Relaxed structures: Y6CoCu5

Films of Y6CoCu5 with (001) faces were cut to different thicknesses. Each has the bulk's composition, and bare surfaces. Indices refer to the conventional cell of the ordered crystal (Immm). On the cubic axes of the simpler crystal in which Co and Cu aren't told apart, (001) is of the type {110}. The in-plane lattice was held at the bulk's, and all atoms relaxed.

Y6CoCu5 (Immm), relaxed in PBEsol:
{"group": "Immm", "cell": {"a": 4.813, "b": 6.806, "c": 14.407}, "sites": [["Co", "2b", 0, 0.5, 0.5], ["Cu", "2c", 0, 0, 0.5], ["Cu", "4i", 0, 0, 0.1692], ["Cu", "4j", 0, 0.5, 0.1663], ["Y", "4g", 0, 0.2426, 0], ["Y", "8l", 0, 0.2542, 0.337]]}

The (001) surface of Y6CoCu5 (Immm), 7.2 Å film, relaxed in r2SCAN:
12
Lattice="6.8792 0 0 0 4.8654 0 0 0 17.8769" pbc="T T F"
Y 1.754 0 6.561
Y 5.125 0 6.561
Cu 3.44 2.433 6.701
Cu 0 2.433 6.762
Cu 0 0 8.938
Co 3.44 0 8.938
Y 1.768 2.433 8.938
Y 5.111 2.433 8.938
Cu 0 2.433 11.115
Cu 3.44 2.433 11.176
Y 1.754 0 11.316
Y 5.125 0 11.316

The (001) surface of Y6CoCu5 (Immm), 7.2 Å film, relaxed in PBEsol:
12
Lattice="6.8061 0 0 0 4.8128 0 0 0 17.8769" pbc="T T F"
Y 1.736 0 6.586
Y 5.07 0 6.586
Cu 3.403 2.406 6.707
Cu 0 2.406 6.788
Cu 0 0 8.938
Co 3.403 0 8.938
Y 1.754 2.406 8.938
Y 5.052 2.406 8.938
Cu 0 2.406 11.089
Cu 3.403 2.406 11.17
Y 1.736 0 11.291
Y 5.07 0 11.291

The (001) surface of Y6CoCu5 (Immm), 14.4 Å film, relaxed in r2SCAN:
24
Lattice="6.8792 0 0 0 4.8654 0 0 0 25.0809" pbc="T T F"
Y 1.762 0 6.465
Y 5.117 0 6.465
Cu 3.44 2.433 6.694
Cu 0 2.433 6.778
Cu 0 0 8.672
Co 3.44 0 8.654
Y 1.771 2.433 8.936
Y 5.108 2.433 8.936
Y 1.744 0 11.251
Y 5.135 0 11.251
Cu 0 2.433 11.454
Cu 3.44 2.433 11.477
Cu 0 0 13.604
Cu 3.44 0 13.627
Y 1.696 2.433 13.829
Y 5.183 2.433 13.829
Y 1.669 0 16.144
Y 5.211 0 16.144
Co 0 2.433 16.427
Cu 3.44 2.433 16.409
Cu 3.44 0 18.303
Cu 0 0 18.387
Y 1.677 2.433 18.616
Y 5.202 2.433 18.616

The (001) surface of Y6CoCu5 (Immm), 14.4 Å film, relaxed in PBEsol:
24
Lattice="6.8061 0 0 0 4.8128 0 0 0 25.0809" pbc="T T F"
Y 1.74 0 6.509
Y 5.066 0 6.509
Cu 3.403 2.406 6.75
Cu 0 2.406 6.84
Co 3.403 0 8.622
Cu 0 0 8.706
Y 1.756 2.406 8.974
Y 5.05 2.406 8.974
Y 1.727 0 11.25
Y 5.079 0 11.25
Cu 0 2.406 11.489
Cu 3.403 2.406 11.54
Cu 0 0 13.541
Cu 3.403 0 13.592
Y 1.676 2.406 13.831
Y 5.13 2.406 13.831
Y 1.647 0 16.107
Y 5.159 0 16.107
Cu 3.403 2.406 16.375
Co 0 2.406 16.459
Cu 3.403 0 18.241
Cu 0 0 18.331
Y 1.663 2.406 18.572
Y 5.143 2.406 18.572

The (001) surface of Y6CoCu5 (Immm), 21.6 Å film, relaxed in r2SCAN:
36
Lattice="6.8792 0 0 0 4.8654 0 0 0 32.2848" pbc="T T F"
Y 1.76 0 6.429
Y 5.119 0 6.429
Cu 3.44 2.433 6.648
Cu 0 2.433 6.724
Co 3.44 0 8.64
Cu 0 0 8.662
Y 1.771 2.433 8.886
Y 5.108 2.433 8.886
Y 1.743 0 11.22
Y 5.136 0 11.22
Cu 0 2.433 11.353
Cu 3.44 2.433 11.365
Cu 0 0 13.655
Cu 3.44 0 13.682
Y 1.69 2.433 13.768
Y 5.189 2.433 13.768
Y 1.668 0 16.142
Y 5.211 0 16.142
Co 0 2.433 16.142
Cu 3.44 2.433 16.142
Y 1.69 2.433 18.517
Y 5.189 2.433 18.517
Cu 0 0 18.629
Cu 3.44 0 18.603
Cu 0 2.433 20.932
Cu 3.44 2.433 20.92
Y 1.743 0 21.065
Y 5.136 0 21.065
Y 1.771 2.433 23.399
Y 5.108 2.433 23.399
Cu 0 0 23.623
Co 3.44 0 23.645
Cu 0 2.433 25.561
Cu 3.44 2.433 25.637
Y 1.76 0 25.856
Y 5.119 0 25.856

The (001) surface of Y6CoCu5 (Immm), 21.6 Å film, relaxed in PBEsol:
36
Lattice="6.8061 0 0 0 4.8128 0 0 0 32.2848" pbc="T T F"
Y 1.738 0 6.518
Y 5.068 0 6.518
Cu 3.403 2.406 6.746
Cu 0 2.406 6.83
Cu 0 0 8.738
Co 3.403 0 8.654
Y 1.756 2.406 8.968
Y 5.05 2.406 8.968
Y 1.725 0 11.262
Y 5.081 0 11.262
Cu 0 2.406 11.425
Cu 3.403 2.406 11.477
Cu 0 0 13.632
Cu 3.403 0 13.682
Y 1.669 2.406 13.806
Y 5.137 2.406 13.806
Y 1.646 0 16.142
Y 5.16 0 16.142
Co 0 2.406 16.142
Cu 3.403 2.406 16.142
Y 1.669 2.406 18.479
Y 5.137 2.406 18.479
Cu 3.403 0 18.603
Cu 0 0 18.652
Cu 3.403 2.406 20.808
Cu 0 2.406 20.86
Y 1.725 0 21.023
Y 5.081 0 21.023
Y 1.756 2.406 23.317
Y 5.05 2.406 23.317
Cu 0 0 23.547
Co 3.403 0 23.631
Cu 0 2.406 25.455
Cu 3.403 2.406 25.539
Y 1.738 0 25.767
Y 5.068 0 25.767
